Computed properties of Cr3MnAs4 (P2/m)

This crystal was built from Cr3FeAs4 (P2/m; itself made from CrAs by substitution) by replacing Fe by Ru, then replacing Ru by Mn.

The DFT code relaxed the cell in PBEsol, with the DFT code's soft PAW datasets, plane waves to 420 eV, Gaussian smearing of 0.1 eV. A copy was also relaxed with the machine-learned potential MACE-MPA-0.

Computing times, on virtual CPUs of a shared Intel Xeon (Granite Rapids) server
Method | k-points | One run
PBEsol | 7×11×7 | 1.7 min on 6 CPUs
MACE-MPA-0 | n/a | under 1 s on 1 CPU
One run is the wall time to compute the 8-atom cell from scratch, at fixed geometry with those k-points, plus any analysis of its bands, orbitals and charges, which differs between methods.

A machine-learned potential finds that this structure, once disturbed, distorts and gains at least 25 meV per atom. The density of states is a broadened average over interpolated bands, and can be 20% or more from the value at the Fermi level itself. The formation energy's elemental references include antiferromagnetic fcc Mn. Bulk Cr3MnAs4 was computed with parallel spins. At its relaxed geometry under PBEsol, the lower of two antiparallel starts ends about 40 meV per magnetic atom higher, and no other order was tried.

The crystal is monoclinic (P2/m). Its primitive cell in fractional coordinates:
a, b, c = 5.457, 3.579, 6.216 Å; α, β, γ = 90°, 90.03°, 90°
Cr 0 0 0
Cr 0.5 0 0
Cr 0.5 0.5 0.5
Mn 0 0.5 0.5
As 0.7525 0 0.6669
As 0.249 0.5 0.8328
As 0.751 0.5 0.1672
As 0.2475 0 0.3331

At 0 K, MACE-MPA-0 finds it unstable, with imaginary vibration at the zone centre (down to 73i cm⁻¹).

Property | PBEsol | MACE-MPA-0
Formation energy (eV/atom) | −0.167 | −0.198
Spin moment per atom (μB) | 1.16 | n/a
Volume per atom (Å³) | 15.18 | 16.49
Bulk modulus (GPa) | n/a | 78
Density of states at E_F (states/eV per atom) | 0.65 | n/a

It has no band gap in PBEsol, and the states at the Fermi level are mainly Cr d and Mn d.